Computed properties of Hf3Nb2C4 (C2/m)

This crystal was modelled from Ti3Nb2C4 (C2/m) by replacing Ti by Hf.

We optimised the atoms and lattice with plane-wave r2SCAN in VASP, keeping the symmetry. For comparison we relaxed it with PBEsol (VASP) and the machine-learned potential PET-MAD-S 1.6.

Computing times, on virtual CPUs of a shared Intel Xeon server
Method | k-points | One run
r2SCAN (VASP) | 10×10×10 | not given
r2SCAN (GPAW) | 10×10×10 | 18 min on 8 CPUs
PBEsol (VASP) | 10×10×10 | not given
MS-B86bl (VASP) | 10×10×10 | not given
PET-MAD-S 1.6 | n/a | under 1 s on 1 CPU
PBEsol+DMFT (w2dynamics) | 12×12×12 | not given
One run is the wall time to compute the 9-atom cell from scratch, at fixed geometry with those k-points, plus any analysis of its bands, orbitals and charges, which differs between methods. DMFT's k-points and times are for primitive cells, which can have fewer atoms, and one run covers its bands and all the iterations of its loop.

The formation energy's elemental references include diamond-cubic C. The density of states is a broadened average over interpolated bands, and can be 20% or more from the value at the Fermi level itself.

The crystal is monoclinic (C2/m). Its primitive cell in extended XYZ format, in Å:
9
Lattice="0 0 -3.2496 -3.7353 -3.9066 1.6248 -5.7617 3.7693 1.6248" pbc="T T T"
C -7.357 -0.895 0
C -2.141 0.757 0
C -6.286 2.206 0
C -3.211 -2.344 0
Hf 0 0 0
Hf -2.673 -0.82 -1.625
Hf -6.824 0.683 1.625
Nb -5.341 -1.801 0
Nb -4.156 1.664 0

Property | r2SCAN | PBEsol | PET-MAD-S 1.6
Formation energy (eV/atom) | −0.981 | −0.882 | −0.944
Volume per atom (Å³) | 13.21 | 12.95 | 13.18
Bulk modulus (GPa) | n/a | n/a | 200
Density of states at E_F (states/eV per atom) | 0.28 | 0.29 | n/a

It has no band gap in r2SCAN, and the states at the Fermi level are mainly Nb d and Hf d. Dynamical mean-field theory (PBEsol+DMFT in w2dynamics; U = 3 eV and J = 0.48 eV on Nb d) describes the paramagnet at 600 K. Such results depend on U and J. The paramagnet is a Fermi liquid. It has a mass enhancement of 1.0 and no large unscreened d moment.

At 0 K, PET-MAD-S 1.6 finds no imaginary vibration in a supercell of 72 atoms.